Tetragonal Ti3NbZn2 from first principles

Ti3NbZn2 was modelled from Ti3NbPd2 (P4/mmm) by replacing Pd by Zn.

We optimised the atoms and lattice with plane-wave PBEsol, keeping the symmetry. For comparison we relaxed it with the hybrid HSE06.

Computing times, on virtual CPUs of a shared AMD EPYC server
Method | k-points | One run
PBEsol | 13×13×5 | 27 s on 1 CPU
r2SCAN | 13×13×5 | 27 s on 1 CPU
HSEsol | 11×11×4 | 40 s on 6 CPUs
HSE06 | 11×11×4 | 38 s on 6 CPUs
One run is the wall time to compute the 6-atom cell from scratch, at fixed geometry with those k-points, plus any analysis of its bands, orbitals and charges, which differs between methods.

The plasma energy is the unscreened one, from the bands' slopes on the Fermi surface, which was sampled on a fine grid of its own, and not on the k-mesh. It is not the plasmon's energy, which is shifted by transitions between bands. Among metals that have been measured, Drude fits to optical data mostly come within 10% of such values for simple and noble metals. They are up to about 40% lower for transition metals and their compounds, and lower still for strongly correlated ones. The mean over directions is a root mean square, and can be far from the value in any one direction: here the values in the basal plane and along c differ by a factor of up to 1.7. The product ρλ of resistivity and mean free path follows from the Fermi surface alone, which was sampled on a fine grid of its own, and not on the k-mesh. It assumes one mean free path λ for all electrons, and gives neither ρ nor λ by itself. The smaller it is, the less resistivity a thin film's or wire's surfaces add. As a guide to real films it is rough: among metals that have been measured, fits to resistivity against thickness match it for some, and are larger for most, at times tenfold. The mean over directions is a harmonic one, and can be far from the value in any one direction: here the values in the basal plane and along c differ by a factor of up to 2.8. HSE06 tends to make a metal's bands too wide and its moments too large, so a GGA is often nearer to measurement.

data_Ti3NbZn2
_symmetry_space_group_name_H-M 'P4/mmm'
_symmetry_Int_Tables_number 123
_cell_length_a 3.209
_cell_length_b 3.209
_cell_length_c 9.11
_cell_angle_alpha 90
_cell_angle_beta 90
_cell_angle_gamma 90
loop_
_atom_site_label
_atom_site_fract_x
_atom_site_fract_y
_atom_site_fract_z
Ti1 0 0 0
Ti2 0 0 0.3317
Nb1 0.5 0.5 0.5
Zn1 0.5 0.5 0.1643

Property | Method and value
Formation energy (eV/atom) | PBEsol gives −0.134, HSE06 gives −0.077
Volume per atom (Å³) | PBEsol gives 15.64, HSE06 gives 16.25
Drude plasma energy (mean over directions), in eV | PBEsol gives 4.22
Resistivity times mean free path, ρλ (mean over directions), in 10⁻¹⁶ Ω m² | PBEsol gives 9.49

It has no band gap in PBEsol, and the states at the Fermi level are mainly Ti d. It has none in HSEsol or HSE06 either.

At 0 K, PBEsol finds no imaginary vibration in a supercell of 192 atoms, though r2SCAN in a DFT program finds almost no stiffness against one strain.